Trigonal Ag7Si2 from first principles

This crystal was built from Cu7Si2 (P-3m1) by replacing Cu by Ag.

Structure relaxed by PBEsol in the program VASP. Relaxed separately: the machine-learned potential PET-OMat-S, r2SCAN (GPAW) and BEEF-vdW (VASP).

Computing times, on virtual CPUs of a shared Intel Xeon server
Method | k-points | One run
PBEsol (VASP) | 9×9×4 | not given
BEEF-vdW (VASP) | 9×9×4 | not given
r2SCAN (GPAW) | 9×9×4 | 2.1 min on 8 CPUs
HSE06 (VASP) | 8×8×4 | not given
PET-OMat-S | n/a | under 1 s on 1 CPU
One run is the wall time to compute the 9-atom cell from scratch, at fixed geometry with those k-points, plus any analysis of its bands, orbitals and charges, which differs between methods. HSE06 (VASP) takes its exact exchange from every second k-point along each axis.

A machine-learned potential finds that this structure, once disturbed, distorts and gains at least 20 meV per atom. BEEF-vdW is a GGA with nonlocal correlation for dispersion forces, fitted with surface chemistry in mind. The density of states is a broadened average over interpolated bands, and can be 20% or more from the value at the Fermi level itself.

The crystal is trigonal, P-3m1 (No. 164), with a = 4.506 Å, c = 8.337 Å. Its sites are Si 2d (2/3, 1/3, 0.204); Ag 1a (0, 0, 0), 2c (0, 0, 0.329), 2d (1/3, 2/3, 0.138), 2d (1/3, 2/3, 0.482).

At 0 K, PET-OMat-S finds it unstable, with imaginary vibration in a supercell of 72 atoms (down to 34i cm⁻¹). In PBEsol it is unstable against its elements.

Property | Method and value
Formation energy (eV/atom) | PBEsol gives 0.124, PET-OMat-S gives 0.157, r2SCAN gives 0.210, BEEF-vdW gives 0.206
Volume per atom (Å³) | PBEsol gives 16.29, PET-OMat-S gives 17.26, r2SCAN gives 16.99, BEEF-vdW gives 17.84
Bulk modulus (GPa) | PET-OMat-S gives 87
Density of states at E_F (states/eV per atom) | PBEsol gives 0.26, r2SCAN gives 0.26, BEEF-vdW gives 0.28

It has no band gap in PBEsol, and the states at the Fermi level are mainly Ag d and Ag p. It has none in HSE06 either.